Relaxed structures: Si3N4

One point defect at a time was put into Si3N4: N vacancy; Si vacancy; Li interstitial. The perfect cell has 28 atoms. Its lattice was held, and the atoms relaxed.

A neutral Li interstitial in Si3N4 (I-43d), 28-atom cell, spin-polarized, relaxed in PBE (VASP):
29
Lattice="3.7459 5.2975 0 3.7459 -2.6488 -4.5878 -3.7459 2.6488 -4.5878" pbc="T T T"
Li 2.708 2.067 -7.925
N 1.097 1.472 -7.17
N 2.909 3.659 -6.954
N 2.006 6.304 -6.912
N 1.95 -1.266 -6.585
N 0.112 4.147 -6.622
Si 1.372 3.012 -6.289
Si 4.168 3.952 -5.744
Si -1.391 0.993 -5.198
Si 4.219 0.998 -5.189
N 0.117 0.158 -4.906
N 4.331 2.64 -4.606
N -1.285 2.652 -4.599
N 1.528 2.657 -4.604
N 7.183 2.772 -4.644
N 2.933 0.187 -4.332
N 1.047 5.48 -4.327
Si 1.404 0.992 -4.053
Si -0.39 6.48 -4.113
Si 1.425 3.973 -3.464
Si 3.298 -1.267 -3.441
Si 4.234 2.985 -2.894
Si -1.453 2.787 -2.848
N 2.941 4.132 -2.605
N 1.059 1.004 -2.336
N 0.098 3.6 -2.328
Si -0.439 0.319 -1.777
Si 2.341 1.328 -1.19
N 2.031 2.859 -0.321
